Monoclinic SrEuGa8 from first principles

The starting structure is that of EuGa4 (I4/mmm), with 1/2 of the Eu replaced by Sr in one ordered arrangement.

How was it computed?
We optimised the atoms and lattice with plane-wave PBEsol in VASP, keeping the symmetry. We then ran r2SCAN (VASP) on the result. For comparison we relaxed it with the machine-learned potential MACE-MPA-0.

Computing times, on virtual CPUs of a shared Intel Xeon server
Method | k-points | One run
PBEsol (VASP) | 8×8×4 | 17 min on 16 CPUs
r2SCAN (VASP) | 8×8×4 | 34 min on 16 CPUs
MACE-MPA-0 | n/a | under 1 s on 1 CPU
One run is the wall time to compute the 10-atom cell from scratch, at fixed geometry with those k-points, plus any analysis of its bands, orbitals and charges, which differs between methods.

PBEsol: Without U the 4f levels lie too near the Fermi level. r2SCAN: Without U the 4f levels lie too near the Fermi level. The density of states is a broadened average over interpolated bands, and can be 20% or more from the value at the Fermi level itself. The spins were started parallel, and another order may lie lower.

Where are the atoms?
The crystal is monoclinic (C2/m). Its primitive cell in POSCAR format:
SrEuGa8
1.0
5.6973 -2.1966 0.018
5.6973 2.1966 0.018
-3.3227 0 8.01
Ga Sr Eu
8 1 1
Direct
0.6209 0.6209 0.3065
0.7539 0.7539 0.1228
0.2511 0.2511 0.3709
0.3869 0.3869 0.189
0.6131 0.6131 0.811
0.7489 0.7489 0.6291
0.2461 0.2461 0.8772
0.3791 0.3791 0.6935
0 0 0.5
0 0 0

What does the calculation predict?
Property | Method and value
Formation energy (eV/atom) | PBEsol gives −0.466, MACE-MPA-0 gives −0.444
Spin moment per atom (μB) | PBEsol gives 0.69, r2SCAN gives 0.69
Volume per atom (Å³) | PBEsol gives 20.08, MACE-MPA-0 gives 21.34
Bulk modulus (GPa) | MACE-MPA-0 gives 43
Density of states at E_F (states/eV per atom) | PBEsol gives 0.35, r2SCAN gives 0.28

It has no band gap in PBEsol, and the states at the Fermi level are mainly Eu f and Ga p.

What is known of its stability?
At 0 K, MACE-MPA-0 finds no imaginary vibration in a supercell of 80 atoms.